Crystal record: Mg5CdSSe5 (P31m)

This crystal was derived from Cd6SSe5 (P31m; itself made from CdSe by substitution) by replacing 83.3% of the Cd by Mg in an ordered pattern.

Method
Structure relaxed by r2SCAN in the program VASP. Also run on that structure: the hybrid HSE06 (VASP). Relaxed separately: PBEsol (VASP) and the machine-learned potential SevenNet-0.

Computing times, on virtual CPUs of a shared Intel Xeon server
Method | k-points | One run
r2SCAN (VASP) | 4×4×4 | 3.8 min on 1 CPU
PBEsol (VASP) | 4×4×4 | 1.7 min on 1 CPU
HLE17 (VASP) | 4×4×4 | 3.6 min on 1 CPU
HSE06 (VASP) | 2×2×2 | 2.3 min on 2 CPUs
HSE06+BSE (VASP) | 5×5×5 | 36 min on 16 CPUs
SevenNet-0 | n/a | under 1 s on 1 CPU
One run is the wall time to compute the 12-atom cell from scratch, at fixed geometry with those k-points, plus any analysis of its bands, orbitals and charges, which differs between methods. The time of a method with +BSE in its name includes its semilocal bands and screening, but not the run whose gap it borrows.

The formation energy's elemental references include the S8 molecule.

Structure
Trigonal, P31m (No. 157), with a = 7.274 Å, c = 6.808 Å
S 1a (0, 0, 0.890)
Se 3c (0, 0.3394, 0.373), 2b (1/3, 2/3, 0.876)
Cd 1a (0, 0, 0.513)
Mg 3c (0, 0.3244, 0.994), 2b (1/3, 2/3, 0.499)

Cd has 1 S at 2.57 and 3 Se at 2.65 Å.

Properties
Band gap (eV): r2SCAN gives 2.98, HSE06 gives 3.36, PBEsol gives 2.26
Formation energy (eV/atom): r2SCAN gives −1.376, PBEsol gives −1.135, SevenNet-0 gives −1.168
Volume per atom (Å³): r2SCAN gives 25.99, PBEsol gives 25.85, SevenNet-0 gives 26.80
Bulk modulus (GPa): r2SCAN gives 52, PBEsol gives 50, SevenNet-0 gives 46
Harmonic-mean electron mass (m_e): r2SCAN gives 0.218, PBEsol gives 0.184
Harmonic-mean hole mass (m_e): r2SCAN gives 0.58, PBEsol gives 0.50

In r2SCAN the gap is direct; the valence edge is mainly Se p; the conduction edge is mainly Se s and Mg s. Excitons were added by the Bethe-Salpeter equation (HSE06+BSE, in VASP), on r2SCAN bands moved rigidly to the gap of HSE06. The equation's k-mesh and limited bands can put its refractive index 5% off, or 10% near the absorption edge. HSE06's gap is often 1 to 3 eV too narrow in a wide-gap crystal, and about 1 eV in a thin film, which puts the excitons too low by as much, and an index up to 15% too high. In HSE06+BSE, the mean refractive index at 589 nm is 2.42.

Stability
At 0 K, PBEsol finds no imaginary vibration at the zone centre. Its r2SCAN energy of mixing from Cd6SSe5 and Mg6SSe5 in the P31m structure is +3 meV/atom.